Relaxed structures: Sc2InGaO6

Hydrostatic pressure was applied to Sc2InGaO6. The atoms and the lattice relaxed at each pressure.

Sc2InGaO6 (P-3m1), relaxed in HSE06:
{"group": "P-3m1", "cell": {"a": 3.362, "c": 12.397}, "sites": [["Ga", "1b", 0, 0, 0.5], ["In", "1a", 0, 0, 0], ["O", "2c", 0, 0, 0.256], ["O", "2d", "1/3", "2/3", 0.5724], ["O", "2d", "1/3", "2/3", 0.9153], ["Sc", "2d", "1/3", "2/3", 0.744]]}

Sc2InGaO6 (P-3m1), relaxed in r2SCAN:
{"group": "P-3m1", "cell": {"a": 3.367, "c": 12.415}, "sites": [["Ga", "1b", 0, 0, 0.5], ["In", "1a", 0, 0, 0], ["O", "2c", 0, 0, 0.256], ["O", "2d", "1/3", "2/3", 0.5724], ["O", "2d", "1/3", "2/3", 0.9151], ["Sc", "2d", "1/3", "2/3", 0.744]]}

Sc2InGaO6 (P-3m1), relaxed in r2SCAN+D3(BJ):
{"group": "P-3m1", "cell": {"a": 3.359, "c": 12.37}, "sites": [["Ga", "1b", 0, 0, 0.5], ["In", "1a", 0, 0, 0], ["O", "2c", 0, 0, 0.2561], ["O", "2d", "1/3", "2/3", 0.5723], ["O", "2d", "1/3", "2/3", 0.9151], ["Sc", "2d", "1/3", "2/3", 0.7439]]}

Sc2InGaO6 (P-3m1), at 1.5 GPa, relaxed in HSE06:
{"group": "P-3m1", "cell": {"a": 3.354, "c": 12.35}, "sites": [["Ga", "1b", 0, 0, 0.5], ["In", "1a", 0, 0, 0], ["O", "2c", 0, 0, 0.2561], ["O", "2d", "1/3", "2/3", 0.5723], ["O", "2d", "1/3", "2/3", 0.9152], ["Sc", "2d", "1/3", "2/3", 0.7439]]}

Sc2InGaO6 (P-3m1), at 1.5 GPa, relaxed in PBEsol:
{"group": "P-3m1", "cell": {"a": 3.353, "c": 12.341}, "sites": [["Ga", "1b", 0, 0, 0.5], ["In", "1a", 0, 0, 0], ["O", "2c", 0, 0, 0.2563], ["O", "2d", "1/3", "2/3", 0.5725], ["O", "2d", "1/3", "2/3", 0.9146], ["Sc", "2d", "1/3", "2/3", 0.7437]]}

Sc2InGaO6 (P-3m1), at 1.5 GPa, relaxed in r2SCAN:
{"group": "P-3m1", "cell": {"a": 3.359, "c": 12.368}, "sites": [["Ga", "1b", 0, 0, 0.5], ["In", "1a", 0, 0, 0], ["O", "2c", 0, 0, 0.2561], ["O", "2d", "1/3", "2/3", 0.5723], ["O", "2d", "1/3", "2/3", 0.9151], ["Sc", "2d", "1/3", "2/3", 0.7439]]}

Sc2InGaO6 (P-3m1), at 1.5 GPa, relaxed in r2SCAN+D3(BJ):
{"group": "P-3m1", "cell": {"a": 3.351, "c": 12.324}, "sites": [["Ga", "1b", 0, 0, 0.5], ["In", "1a", 0, 0, 0], ["O", "2c", 0, 0, 0.2561], ["O", "2d", "1/3", "2/3", 0.5722], ["O", "2d", "1/3", "2/3", 0.9151], ["Sc", "2d", "1/3", "2/3", 0.7438]]}

Sc2InGaO6 (P-3m1), at 3 GPa, relaxed in HSE06:
{"group": "P-3m1", "cell": {"a": 3.346, "c": 12.305}, "sites": [["Ga", "1b", 0, 0, 0.5], ["In", "1a", 0, 0, 0], ["O", "2c", 0, 0, 0.2562], ["O", "2d", "1/3", "2/3", 0.5722], ["O", "2d", "1/3", "2/3", 0.9152], ["Sc", "2d", "1/3", "2/3", 0.7438]]}

Sc2InGaO6 (P-3m1), at 3 GPa, relaxed in PBEsol:
{"group": "P-3m1", "cell": {"a": 3.345, "c": 12.295}, "sites": [["Ga", "1b", 0, 0, 0.5], ["In", "1a", 0, 0, 0], ["O", "2c", 0, 0, 0.2563], ["O", "2d", "1/3", "2/3", 0.5723], ["O", "2d", "1/3", "2/3", 0.9146], ["Sc", "2d", "1/3", "2/3", 0.7437]]}

Sc2InGaO6 (P-3m1), at 3 GPa, relaxed in r2SCAN:
{"group": "P-3m1", "cell": {"a": 3.351, "c": 12.323}, "sites": [["Ga", "1b", 0, 0, 0.5], ["In", "1a", 0, 0, 0], ["O", "2c", 0, 0, 0.2561], ["O", "2d", "1/3", "2/3", 0.5722], ["O", "2d", "1/3", "2/3", 0.915], ["Sc", "2d", "1/3", "2/3", 0.7438]]}

Sc2InGaO6 (P-3m1), at 3 GPa, relaxed in r2SCAN+D3(BJ):
{"group": "P-3m1", "cell": {"a": 3.344, "c": 12.279}, "sites": [["Ga", "1b", 0, 0, 0.5], ["In", "1a", 0, 0, 0], ["O", "2c", 0, 0, 0.2562], ["O", "2d", "1/3", "2/3", 0.572], ["O", "2d", "1/3", "2/3", 0.915], ["Sc", "2d", "1/3", "2/3", 0.7437]]}

Sc2InGaO6 (P-3m1), at 6 GPa, relaxed in HSE06:
{"group": "P-3m1", "cell": {"a": 3.332, "c": 12.22}, "sites": [["Ga", "1b", 0, 0, 0.5], ["In", "1a", 0, 0, 0], ["O", "2c", 0, 0, 0.2563], ["O", "2d", "1/3", "2/3", 0.572], ["O", "2d", "1/3", "2/3", 0.9151], ["Sc", "2d", "1/3", "2/3", 0.7437]]}

Sc2InGaO6 (P-3m1), at 6 GPa, relaxed in PBEsol:
{"group": "P-3m1", "cell": {"a": 3.33, "c": 12.206}, "sites": [["Ga", "1b", 0, 0, 0.5], ["In", "1a", 0, 0, 0], ["O", "2c", 0, 0, 0.2565], ["O", "2d", "1/3", "2/3", 0.5721], ["O", "2d", "1/3", "2/3", 0.9146], ["Sc", "2d", "1/3", "2/3", 0.7435]]}

Sc2InGaO6 (P-3m1), at 6 GPa, relaxed in r2SCAN:
{"group": "P-3m1", "cell": {"a": 3.336, "c": 12.237}, "sites": [["Ga", "1b", 0, 0, 0.5], ["In", "1a", 0, 0, 0], ["O", "2c", 0, 0, 0.2563], ["O", "2d", "1/3", "2/3", 0.5719], ["O", "2d", "1/3", "2/3", 0.915], ["Sc", "2d", "1/3", "2/3", 0.7437]]}

Sc2InGaO6 (P-3m1), at 6 GPa, relaxed in r2SCAN+D3(BJ):
{"group": "P-3m1", "cell": {"a": 3.329, "c": 12.196}, "sites": [["Ga", "1b", 0, 0, 0.5], ["In", "1a", 0, 0, 0], ["O", "2c", 0, 0, 0.2563], ["O", "2d", "1/3", "2/3", 0.5718], ["O", "2d", "1/3", "2/3", 0.915], ["Sc", "2d", "1/3", "2/3", 0.7436]]}
